Relaxed structures: CuAlSe2

Biaxial strain was applied to CuAlSe2 in the (001) plane. Positive strain is tensile. The atoms and the rest of the lattice relaxed, so that the only stress is the imposed one.

CuAlSe2 (I-42d), -1.5% biaxial strain in the (001) plane, relaxed in PBEsol (VASP):
{"group": "I-42d", "cell": {"a": 5.478, "c": 11.242}, "sites": [["Al", "4b", 0, 0, 0.5], ["Cu", "4a", 0, 0, 0], ["Se", "8d", 0.2468, 0.25, 0.125]]}

CuAlSe2 (I-42d), -1.5% biaxial strain in the (001) plane, relaxed in PBE (GPAW):
{"group": "I-42d", "cell": {"a": 5.571, "c": 11.358}, "sites": [["Al", "4b", 0, 0, 0.5], ["Cu", "4a", 0, 0, 0], ["Se", "8d", 0.2489, 0.25, 0.625]]}

CuAlSe2 (I-42d), +1.5% biaxial strain in the (001) plane, relaxed in PBEsol (VASP):
{"group": "I-42d", "cell": {"a": 5.645, "c": 10.827}, "sites": [["Al", "4b", 0, 0, 0.5], ["Cu", "4a", 0, 0, 0], ["Se", "8d", 0.2485, 0.25, 0.125]]}

CuAlSe2 (I-42d), +1.5% biaxial strain in the (001) plane, relaxed in PBE (GPAW):
{"group": "I-42d", "cell": {"a": 5.741, "c": 10.96}, "sites": [["Al", "4b", 0, 0, 0.5], ["Cu", "4a", 0, 0, 0], ["Se", "8d", 0.2468, 0.25, 0.625]]}

CuAlSe2 (I-42d), +3% biaxial strain in the (001) plane, relaxed in PBEsol (VASP):
{"group": "I-42d", "cell": {"a": 5.728, "c": 10.614}, "sites": [["Al", "4b", 0, 0, 0.5], ["Cu", "4a", 0, 0, 0], ["Se", "8d", 0.2494, 0.25, 0.125]]}

CuAlSe2 (I-42d), +3% biaxial strain in the (001) plane, relaxed in PBE (GPAW):
{"group": "I-42d", "cell": {"a": 5.826, "c": 10.757}, "sites": [["Al", "4b", 0, 0, 0.5], ["Cu", "4a", 0, 0, 0], ["Se", "8d", 0.2456, 0.25, 0.625]]}

CuAlSe2 (I-42d), +3% biaxial strain in the (001) plane, other dimensions held, relaxed in PBEsol (VASP):
{"group": "I-42d", "cell": {"a": 5.728, "c": 11.036}, "sites": [["Al", "4b", 0, 0, 0.5], ["Cu", "4a", 0, 0, 0], ["Se", "8d", 0.25, 0.25, 0.125]]}

CuAlSe2 (I-42d), +3% biaxial strain in the (001) plane, other dimensions held, relaxed in PBE (GPAW):
{"group": "I-42d", "cell": {"a": 5.826, "c": 11.161}, "sites": [["Al", "4b", 0, 0, 0.5], ["Cu", "4a", 0, 0, 0], ["Se", "8d", 0.2448, 0.25, 0.625]]}
